Monoclinic CuHgF5 from first principles

The starting structure is a calculated one, made by putting other elements into a structure from the Materials Project or the Crystallography Open Database and relaxing it with the learned potential PET-OMat.

How was it computed?
PBEsol: plane-wave DFT (GPAW), gave the structure
SevenNet-0: machine-learned potential, relaxed for itself
SCAN+rVV10: meta-GGA DFT (VASP), at the PBEsol geometry
r2SCAN: meta-GGA DFT (VASP), relaxed for itself

Computing times, on virtual CPUs of a shared Intel Xeon server
Method | k-points | One run
PBEsol (GPAW) | 10×10×10 | 5 min on 8 CPUs
SCAN+rVV10 (VASP) | 10×10×10 | not given
r2SCAN (VASP) | 10×10×10 | not given
HSE06 (VASP) | 6×6×6 | not given
SevenNet-0 | n/a | under 1 s on 1 CPU
One run is the wall time to compute the 7-atom cell from scratch, at fixed geometry with those k-points, plus any analysis of its bands, orbitals and charges, which differs between methods.

PBEsol often misses the gap of magnetic compounds like this one. SCAN+rVV10 is the meta-GGA SCAN with nonlocal correlation for dispersion forces. The density of states is a broadened average over interpolated bands, and can be 20% or more from the value at the Fermi level itself. The spins were started parallel, and another order may lie lower.

Where are the atoms?
The crystal is monoclinic, C2/m (No. 12), with a = 9.958 Å, b = 3.840 Å, c = 6.411 Å, β = 128.7°. Its sites are F 2b (0, 1/2, 0), 4i (0.054, 0, 0.345), 4i (0.235, 0, 0.158); Cu 2a (0, 0, 0); Hg 2d (0, 1/2, 1/2).

What is known of its stability?
At 0 K, SevenNet-0 finds it unstable, with imaginary vibration in a supercell of 56 atoms (down to 35i cm⁻¹).

What does the calculation predict?
Formation energy (eV/atom): PBEsol gives −1.347, SevenNet-0 gives −1.335
Spin moment per atom (μB): PBEsol gives 0.15, SCAN+rVV10 gives 0.26, r2SCAN gives 0.24
Volume per atom (Å³): PBEsol gives 13.67, SevenNet-0 gives 14.52
Bulk modulus (GPa): SevenNet-0 gives 38
Density of states at E_F (states/eV per atom): PBEsol gives 0.25, SCAN+rVV10 gives 0.21, r2SCAN gives 0.21

It has no band gap in PBEsol, and the states at the Fermi level are mainly Cu d and F p.